Relaxed structures: Ru5Rh

Biaxial strain was applied to Ru5Rh in the (001) plane. Positive strain is tensile. Indices refer to the conventional cell of the ordered crystal (C2/m). On the hexagonal axes of the simpler crystal in which Ru and Rh aren't told apart, (001) is of the type {10-11}. The atoms and the rest of the lattice relaxed, so that the only stress is the imposed one.

Ru5Rh (C2/m), -2.4% biaxial strain in the (001) plane, relaxed in r2SCAN:
{"group": "C2/m", "cell": {"a": 9.508, "b": 2.637, "c": 12.91, "beta": 103.32}, "sites": [["Rh", "4i", 0.0275, 0, 0.9018], ["Ru", "4i", 0.0279, 0, 0.4036], ["Ru", "4i", 0.138, 0.5, 0.266], ["Ru", "4i", 0.1414, 0.5, 0.763], ["Ru", "4i", 0.1951, 0.5, 0.5699], ["Ru", "4i", 0.197, 0.5, 0.0707]]}

Ru5Rh (C2/m), -2.4% biaxial strain in the (001) plane, relaxed in PBEsol:
{"group": "C2/m", "cell": {"a": 9.469, "b": 2.625, "c": 12.85, "beta": 103.38}, "sites": [["Rh", "4i", 0.0278, 0, 0.9019], ["Ru", "4i", 0.0278, 0, 0.4036], ["Ru", "4i", 0.138, 0.5, 0.2658], ["Ru", "4i", 0.1412, 0.5, 0.7631], ["Ru", "4i", 0.1951, 0.5, 0.5699], ["Ru", "4i", 0.1966, 0.5, 0.0706]]}

Ru5Rh (C2/m), -1.2% biaxial strain in the (001) plane, relaxed in r2SCAN:
{"group": "C2/m", "cell": {"a": 9.625, "b": 2.669, "c": 12.793, "beta": 103.43}, "sites": [["Rh", "4i", 0.0274, 0, 0.9018], ["Ru", "4i", 0.0278, 0, 0.4034], ["Ru", "4i", 0.1387, 0.5, 0.2657], ["Ru", "4i", 0.1413, 0.5, 0.7631], ["Ru", "4i", 0.1948, 0.5, 0.5699], ["Ru", "4i", 0.197, 0.5, 0.0706]]}

Ru5Rh (C2/m), -1.2% biaxial strain in the (001) plane, relaxed in PBEsol:
{"group": "C2/m", "cell": {"a": 9.585, "b": 2.657, "c": 12.736, "beta": 103.49}, "sites": [["Rh", "4i", 0.0276, 0, 0.9019], ["Ru", "4i", 0.0278, 0, 0.4034], ["Ru", "4i", 0.1386, 0.5, 0.2656], ["Ru", "4i", 0.1411, 0.5, 0.7631], ["Ru", "4i", 0.1949, 0.5, 0.5698], ["Ru", "4i", 0.1967, 0.5, 0.0705]]}

Ru5Rh (C2/m), +1.2% biaxial strain in the (001) plane, relaxed in r2SCAN:
{"group": "C2/m", "cell": {"a": 9.858, "b": 2.734, "c": 12.582, "beta": 103.71}, "sites": [["Rh", "4i", 0.0272, 0, 0.9015], ["Ru", "4i", 0.0277, 0, 0.4028], ["Ru", "4i", 0.1398, 0.5, 0.2654], ["Ru", "4i", 0.1414, 0.5, 0.7636], ["Ru", "4i", 0.1943, 0.5, 0.5696], ["Ru", "4i", 0.197, 0.5, 0.0698]]}

Ru5Rh (C2/m), +1.2% biaxial strain in the (001) plane, relaxed in PBEsol:
{"group": "C2/m", "cell": {"a": 9.818, "b": 2.722, "c": 12.53, "beta": 103.79}, "sites": [["Rh", "4i", 0.0274, 0, 0.9016], ["Ru", "4i", 0.0276, 0, 0.4027], ["Ru", "4i", 0.1397, 0.5, 0.2653], ["Ru", "4i", 0.1412, 0.5, 0.7637], ["Ru", "4i", 0.1943, 0.5, 0.5695], ["Ru", "4i", 0.1966, 0.5, 0.0698]]}

Ru5Rh (C2/m), +2.4% biaxial strain in the (001) plane, relaxed in r2SCAN:
{"group": "C2/m", "cell": {"a": 9.975, "b": 2.766, "c": 12.479, "beta": 103.87}, "sites": [["Rh", "4i", 0.0272, 0, 0.9012], ["Ru", "4i", 0.0276, 0, 0.4024], ["Ru", "4i", 0.1402, 0.5, 0.2654], ["Ru", "4i", 0.1417, 0.5, 0.764], ["Ru", "4i", 0.1941, 0.5, 0.5693], ["Ru", "4i", 0.1969, 0.5, 0.0694]]}

Ru5Rh (C2/m), +2.4% biaxial strain in the (001) plane, relaxed in PBEsol:
{"group": "C2/m", "cell": {"a": 9.935, "b": 2.754, "c": 12.43, "beta": 103.95}, "sites": [["Rh", "4i", 0.0273, 0, 0.9013], ["Ru", "4i", 0.0275, 0, 0.4024], ["Ru", "4i", 0.1402, 0.5, 0.2653], ["Ru", "4i", 0.1415, 0.5, 0.7641], ["Ru", "4i", 0.1941, 0.5, 0.5692], ["Ru", "4i", 0.1965, 0.5, 0.0693]]}

Ru5Rh (C2/m), +2.4% biaxial strain in the (001) plane, other dimensions held, relaxed in r2SCAN:
{"group": "C2/m", "cell": {"a": 9.975, "b": 2.766, "c": 12.703, "beta": 103.9}, "sites": [["Rh", "4i", 0.0273, 0, 0.9013], ["Ru", "4i", 0.0277, 0, 0.4028], ["Ru", "4i", 0.1399, 0.5, 0.2656], ["Ru", "4i", 0.1419, 0.5, 0.7635], ["Ru", "4i", 0.1943, 0.5, 0.5696], ["Ru", "4i", 0.1973, 0.5, 0.0699]]}

Ru5Rh (C2/m), +2.4% biaxial strain in the (001) plane, other dimensions held, relaxed in PBEsol:
{"group": "C2/m", "cell": {"a": 9.935, "b": 2.754, "c": 12.648, "beta": 103.94}, "sites": [["Rh", "4i", 0.0274, 0, 0.9014], ["Ru", "4i", 0.0277, 0, 0.4028], ["Ru", "4i", 0.1399, 0.5, 0.2654], ["Ru", "4i", 0.1416, 0.5, 0.7636], ["Ru", "4i", 0.1943, 0.5, 0.5695], ["Ru", "4i", 0.1969, 0.5, 0.0698]]}
